Computed properties of YVRu2 (P4/mmm)

The starting structure is that of HfRu (Pm-3m), with Hf replaced by equal parts of Y and V in one ordered arrangement.

Method
The geometry is from PBEsol (Quantum ESPRESSO, 40 Ry cutoff) under symmetry constraints. Values from the machine-learned potential SevenNet-0 follow a separate relaxation.

Computing times, on virtual CPUs of a shared server
Method | k-points | One run
PBEsol (Quantum ESPRESSO) | 12×12×6 | 57 s on 4 CPUs
SevenNet-0 | n/a | under 1 s on 1 CPU
One run is the wall time to compute the 4-atom cell from scratch, at fixed geometry with those k-points, plus any analysis of its bands, orbitals and charges, which differs between methods.

The density of states is a broadened average over interpolated bands, and can be 20% or more from the value at the Fermi level itself. The Fermi velocity is from interpolated bands, which at times puts it 10 to 20% too low.

Structure
data_YVRu2
_symmetry_space_group_name_H-M 'P4/mmm'
_symmetry_Int_Tables_number 123
_cell_length_a 3.082
_cell_length_b 3.082
_cell_length_c 6.695
_cell_angle_alpha 90
_cell_angle_beta 90
_cell_angle_gamma 90
loop_
_atom_site_label
_atom_site_fract_x
_atom_site_fract_y
_atom_site_fract_z
V1 0 0 0
Y1 0 0 0.5
Ru1 0.5 0.5 0.2075

Stability
At 0 K, SevenNet-0 finds no imaginary vibration in a supercell of 64 atoms.

Properties
Property | PBEsol | SevenNet-0
Formation energy (eV/atom) | −0.201 | −0.286
Volume per atom (Å³) | 15.90 | 16.51
Bulk modulus (GPa) | n/a | 170
Density of states at E_F (states/eV per atom) | 0.75 | n/a
Mean Fermi velocity (10⁵ m/s) | 2.7 | n/a

It has no band gap in PBEsol, and the states at the Fermi level are mainly Ru d and V d.